Relaxed structures: W2Co3Ag3

Shear strain was applied to W2Co3Ag3 between [100] and [001]. The strain is the decrease of the right angle between them, in hundredths of a radian. Indices refer to the conventional cell of the ordered crystal (Amm2). Only the atoms relaxed in the strained cells.

W2Co3Ag3 (Amm2), relaxed in PBEsol (VASP):
{"group": "Amm2", "cell": {"a": 4.324, "b": 5.337, "c": 9.731}, "sites": [["Ag", "2b", 0.5, 0, 0.1519], ["Ag", "4d", 0, 0.2455, 0.5754], ["Co", "2a", 0, 0, 0.8315], ["Co", "4e", 0.5, 0.2293, 0.4058], ["W", "2a", 0, 0, 0.3332], ["W", "2b", 0.5, 0, 0.721]]}

W2Co3Ag3 (Amm2), +0.75% shear strain between [100] and [001], relaxed in r2SCAN (VASP):
{"group": "Cm", "cell": {"a": 10.039, "b": 5.344, "c": 4.312, "beta": 90.43}, "sites": [["Ag", "2a", 0.3501, 0.5, 0.5002], ["Ag", "4b", 0.4267, 0.2446, 0.001], ["Co", "2a", 0.1669, 0, 0.9984], ["Co", "4b", 0.0955, 0.271, 0.5007], ["W", "2a", 0.167, 0.5, 0.9988], ["W", "2a", 0.2715, 0, 0.4992]]}

W2Co3Ag3 (Amm2), +0.75% shear strain between [100] and [001], relaxed in PBEsol (VASP):
{"group": "Cm", "cell": {"a": 9.73, "b": 5.337, "c": 4.324, "beta": 90.43}, "sites": [["Ag", "2a", 0.3481, 0.5, 0.5003], ["Ag", "4b", 0.4246, 0.2455, 0.001], ["Co", "2a", 0.1686, 0, 0.9983], ["Co", "4b", 0.0942, 0.2707, 0.5008], ["W", "2a", 0.1668, 0.5, 0.9989], ["W", "2a", 0.279, 0, 0.499]]}

W2Co3Ag3 (Amm2), +1.5% shear strain between [100] and [001], relaxed in r2SCAN (VASP):
{"group": "Cm", "cell": {"a": 10.039, "b": 5.344, "c": 4.312, "beta": 90.86}, "sites": [["Ag", "2a", 0.3501, 0.5, 0.5004], ["Ag", "4b", 0.4267, 0.2446, 0.002], ["Co", "2a", 0.1669, 0, 0.9968], ["Co", "4b", 0.0955, 0.271, 0.5014], ["W", "2a", 0.167, 0.5, 0.9976], ["W", "2a", 0.2715, 0, 0.4983]]}

W2Co3Ag3 (Amm2), +1.5% shear strain between [100] and [001], relaxed in PBEsol (VASP):
{"group": "Cm", "cell": {"a": 9.731, "b": 5.337, "c": 4.324, "beta": 90.86}, "sites": [["Ag", "2a", 0.3481, 0.5, 0.5005], ["Ag", "4b", 0.4246, 0.2455, 0.002], ["Co", "2a", 0.1686, 0, 0.9966], ["Co", "4b", 0.0942, 0.2708, 0.5015], ["W", "2a", 0.1668, 0.5, 0.9977], ["W", "2a", 0.279, 0, 0.4982]]}

W2Co3Ag3 (Amm2), +2.25% shear strain between [100] and [001], relaxed in r2SCAN (VASP):
{"group": "Cm", "cell": {"a": 10.039, "b": 5.344, "c": 4.312, "beta": 91.29}, "sites": [["Ag", "2a", 0.3501, 0.5, 0.5005], ["Ag", "4b", 0.4267, 0.2445, 0.0031], ["Co", "2a", 0.1669, 0, 0.9952], ["Co", "4b", 0.0955, 0.271, 0.5021], ["W", "2a", 0.167, 0.5, 0.9964], ["W", "2a", 0.2715, 0, 0.4975]]}

W2Co3Ag3 (Amm2), +2.25% shear strain between [100] and [001], relaxed in PBEsol (VASP):
{"group": "Cm", "cell": {"a": 9.731, "b": 5.337, "c": 4.324, "beta": 91.29}, "sites": [["Ag", "2a", 0.3482, 0.5, 0.5007], ["Ag", "4b", 0.4246, 0.2455, 0.003], ["Co", "2a", 0.1686, 0, 0.9949], ["Co", "4b", 0.0942, 0.2708, 0.5023], ["W", "2a", 0.1668, 0.5, 0.9965], ["W", "2a", 0.279, 0, 0.4973]]}
